Relaxed structures: PtTe

In PtTe, one Pt atom in 14 was replaced by Li, Ga or Sb. All runs used one cell of 28 atoms, in which the atoms and the lattice relaxed.

Li substituting for Pt in PtTe (R-3m), 1 in 14, relaxed in PBE+D3(BJ) (VASP):
{"group": "R3", "cell": {"a": 10.535, "c": 19.463}, "sites": [["Li", "3a", 0, 0, 0.6407], ["Pt", "3a", 0, 0, 0.9152], ["Pt", "9b", 0.0454, 0.8105, 0.3244], ["Pt", "9b", 0.0463, 0.8019, 0.5824], ["Pt", "9b", 0.1408, 0.4279, 0.916], ["Pt", "9b", 0.1446, 0.4297, 0.6573], ["Te", "3a", 0, 0, 0.1874], ["Te", "3a", 0, 0, 0.3891], ["Te", "9b", 0.0492, 0.8109, 0.0538], ["Te", "9b", 0.0527, 0.8146, 0.8509], ["Te", "9b", 0.1428, 0.4325, 0.1867], ["Te", "9b", 0.1461, 0.4323, 0.3843]]}

Ga substituting for Pt in PtTe (R-3m), 1 in 14, relaxed in PBE+D3(BJ) (VASP):
{"group": "R3", "cell": {"a": 10.528, "c": 19.572}, "sites": [["Ga", "3a", 0, 0, 0.0648], ["Pt", "3a", 0, 0, 0.799], ["Pt", "9b", 0.0478, 0.2384, 0.7247], ["Pt", "9b", 0.0481, 0.2376, 0.4658], ["Pt", "9b", 0.1423, 0.7145, 0.0578], ["Pt", "9b", 0.1436, 0.7142, 0.7993], ["Te", "3a", 0, 0, 0.3287], ["Te", "3a", 0, 0, 0.5292], ["Te", "9b", 0.0471, 0.2404, 0.1969], ["Te", "9b", 0.0481, 0.2444, 0.9913], ["Te", "9b", 0.1434, 0.7142, 0.3284], ["Te", "9b", 0.1438, 0.7151, 0.5286]]}

Sb substituting for Pt in PtTe (R-3m), 1 in 14, relaxed in PBE+D3(BJ) (VASP):
{"group": "R3", "cell": {"a": 10.589, "c": 19.538}, "sites": [["Pt", "3a", 0, 0, 0.7986], ["Pt", "9b", 0.0454, 0.2369, 0.7247], ["Pt", "9b", 0.0476, 0.2367, 0.4661], ["Pt", "9b", 0.1408, 0.7172, 0.8006], ["Pt", "9b", 0.1417, 0.7136, 0.0586], ["Sb", "3a", 0, 0, 0.0649], ["Te", "3a", 0, 0, 0.3293], ["Te", "3a", 0, 0, 0.5295], ["Te", "9b", 0.0491, 0.2418, 0.1971], ["Te", "9b", 0.0522, 0.2621, 0.9865], ["Te", "9b", 0.1411, 0.7112, 0.329], ["Te", "9b", 0.1479, 0.7184, 0.5299]]}
